Computed properties of Ru2Ge3 (I4/mmm)

This crystal was built from Ru2Al3 (I4/mmm) by replacing Al by Ge.

How was it computed?
PBE: plane-wave DFT (VASP), gave the structure
MACE-MPA-0: machine-learned potential, relaxed for itself
r2SCAN: meta-GGA DFT (VASP), at the PBE geometry

Computing times, on virtual CPUs of a shared server
Method | k-points | One run
PBE (VASP) | 13×13×13 | 3.4 min on 6 CPUs
r2SCAN (VASP) | 13×13×13 | 6.9 min on 8 CPUs
MACE-MPA-0 | n/a | under 1 s on 1 CPU
One run is the wall time to compute the 5-atom cell from scratch, at fixed geometry with those k-points, plus any analysis of its bands, orbitals and charges, which differs between methods.

A machine-learned potential finds that this structure, once disturbed, distorts and gains at least 90 meV per atom. The plasma energy is the unscreened one, from the bands' slopes on the Fermi surface, which was sampled on a fine grid of its own, and not on the k-mesh. It is not the plasmon's energy, which is shifted by transitions between bands. Among metals that have been measured, Drude fits to optical data mostly come within 10% of such values for simple and noble metals. They are up to about 40% lower for transition metals and their compounds, and lower still for strongly correlated ones. The mean over directions is a root mean square. Bulk Ru2Ge3 was computed with parallel spins. At its relaxed geometry under PBE, one antiparallel start ends about 15 meV per magnetic atom higher, and no other order was tried.

Where are the atoms?
{"space_group": "I4/mmm (No. 139)", "abc_angstrom": [3.228, 3.228, 14.308], "angles": [90, 90, 90], "sites": [["Ge", "2a", 0, 0, 0], ["Ge", "4e", 0, 0, 0.1944], ["Ru", "4e", 0, 0, 0.3896]]}

What does the calculation predict?
Method | Formation energy (eV/atom) | Spin moment per atom (μB) | Volume per atom (Å³) | Drude plasma energy (mean over directions), in eV
PBE | −0.036 | 0.20 | 14.91 | 4.36
MACE-MPA-0 | −0.083 | n/a | 14.60 | n/a
r2SCAN | n/a | 0.26 | n/a | n/a

It has no band gap in PBE, and the states at the Fermi level are mainly Ru d.

What is known of its stability?
At 0 K, MACE-MPA-0 finds almost no stiffness against one strain.